Orthorhombic Gd3AlO6 from first principles

The starting structure is that of Gd3GaO6 (Cmc21), with Ga replaced by Al.

Method
VASP relaxed the atoms and the lattice in PBE+U, with PBE PAW potentials (O, Al, Gd), a 520 eV cutoff, Gaussian smearing of 0.05 eV, U = 6 eV on Gd f and 3×3×4 k-points along the computed cell's own vectors. The spins are collinear and spin–orbit coupling is left out, so no moment has an orbital part. An atom's moment is the part within a sphere round it, so the atoms' moments needn't add up to the cell's. In a test, a search of spin orders like the one below ended with antiparallel spins for three in four known antiferromagnets, and with parallel ones for seven in eight ferromagnets.

Computing times, on virtual CPUs of a shared server
Method | k-points | Work | Runs | Total CPU time
PBE+U (VASP) | 3×3×4 | 1 cell of 20 atoms, relaxed | 4 | 6.1 h
A total includes any relaxation, mostly from another method's geometry, and further runs for band edges, spin states, other properties or references, whose cells and meshes can differ.

The PBE+U formation energy is against the pure elements, each relaxed by the same method. It includes the fitted corrections of Wang et al. (2021) that the Materials Project uses: −0.687 eV for each O. In a test on known compounds, such values lay typically 0.05 eV per atom from measured enthalpies, and over 0.18 in one case of ten. It doesn't show whether the crystal is stable against other compounds.

Structure
The crystal is orthorhombic (Cmc21). Its 20-atom cell in POSCAR format:
Gd3AlO6
1.0
4.5192 -5.6602 0
4.5192 5.6602 0
0 0 5.4739
O Al Gd
12 2 6
Direct
0.2133 0.7867 0.1821
0.7867 0.2133 0.6821
0.0461 0.9539 0.6264
0.9539 0.0461 0.1264
0.3543 0.3257 0.6989
0.6457 0.6743 0.1989
0.6743 0.6457 0.6989
0.3257 0.3543 0.1989
0.8908 0.4126 0.1655
0.1092 0.5874 0.6655
0.5874 0.1092 0.1655
0.4126 0.8908 0.6655
0.1937 0.8063 0.5056
0.8063 0.1937 0.0056
0.3964 0.6036 0.9249
0.6036 0.3964 0.4249
0.2992 0.0863 0.9689
0.7008 0.9137 0.4689
0.9137 0.7008 0.9689
0.0863 0.2992 0.4689

Spin moments in μB, in the same order of atoms:
PBE+U: −0.02 −0.02 −0.02 −0.02 −0.03 −0.03 −0.03 −0.03 −0.02 −0.02 −0.02 −0.02 0.00 0.00 6.84 6.84 6.84 6.84 6.84 6.84

Results
Net spin moment of the 20-atom cell: PBE+U gives 42.00 μB
Formation energy: PBE+U gives −3.774 eV/atom
Volume: PBE+U gives 14.00 Å³ per atom

In PBE+U the state given has parallel spins, and a gap at the computed k-points. Its spins started with sizes of 7 μB on Gd. The crystal was first relaxed from a start with parallel spins, and two other patterns of signs were then tried at that geometry. The first state is the one given. The nearest other had antiparallel spins that cancel, and lay within 1 meV per atom of Gd of it, above or below. So small a difference leaves the true order open. The relaxation kept the symmetry of the atoms and their starting spins. Any distortions of under 0.02 Å were then averaged out.